Crystal record: Zr2AuGa3 (R-3m)

Zr2AuGa3 was modelled from Zr2AuAl3 (R-3m) by replacing Al by Ga.

The geometry is from r2SCAN (VASP, 450 eV cutoff) under symmetry constraints. Single-point runs followed with the hybrid HSE12 (VASP). Values from PBEsol (VASP) and the machine-learned potential PET-OMat-S follow a separate relaxation.

Computing times, on virtual CPUs of a shared Intel Xeon server
Method | k-points | One run
r2SCAN (VASP) | 8×8×8 | 2.9 min on 4 CPUs
PBEsol (VASP) | 8×8×8 | 84 s on 1 CPU
HSE12 (VASP) | 6×6×6 | 5.8 min on 16 CPUs
PET-OMat-S | n/a | under 1 s on 1 CPU
One run is the wall time to compute the 6-atom cell from scratch, at fixed geometry with those k-points, plus any analysis of its bands, orbitals and charges, which differs between methods. HSE12 (VASP) takes its exact exchange from every second k-point along each axis.

Optical values are for the mean permittivity over polarisations, from direct transitions, broadened by 0.1 eV or more, and lack excitons, local fields and phonons. They have a k-mesh of their own (14×14×14), which can leave them a few per cent off. Free electrons have Gaussian fillings of 0.2 eV here, and an assumed damping of 0.1 eV. In tests on known metals, the reflectance of orange or red light was typically 5 points off, but up to 30 in coloured ones such as copper and gold. In tests on known crystals, the index and extinction at 193 nm were typically 0.1 off, and at times 0.6. HSE12 tends to make a metal's bands too wide and its moments too large, so a GGA is often nearer to measurement. HSE12 is a refit of the screened hybrid HSE06, with more exact exchange. The density of states is a broadened average over interpolated bands, and can be 20% or more from the value at the Fermi level itself.

The crystal is trigonal, R-3m (No. 166, hexagonal axes), with a = 5.296 Å, c = 12.912 Å. Its sites are Ga 9d (0, 1/2, 1/2); Zr 6c (0, 0, 0.3762); Au 3a (0, 0, 0).

Property | Method and value
Formation energy (eV/atom) | r2SCAN gives −0.581, PBEsol gives −0.588, PET-OMat-S gives −0.528
Volume per atom (Å³) | r2SCAN gives 17.43, PBEsol gives 17.09, PET-OMat-S gives 17.83
Reflectance at 589 nm (%) | r2SCAN gives 47.4, PBEsol gives 47.6
Refractive index at 589 nm | r2SCAN gives 3.21, PBEsol gives 3.50
Extinction coefficient at 193 nm | r2SCAN gives 2.54, PBEsol gives 2.46
Bulk modulus (GPa) | PET-OMat-S gives 118
Density of states at E_F (states/eV per atom) | r2SCAN gives 0.49, HSE12 gives 0.28, PBEsol gives 0.51

It has no band gap in r2SCAN, and the states at the Fermi level are mainly Zr d. It has none in HSE12 either.

At 0 K, PET-OMat-S finds no imaginary vibration in a supercell of 48 atoms.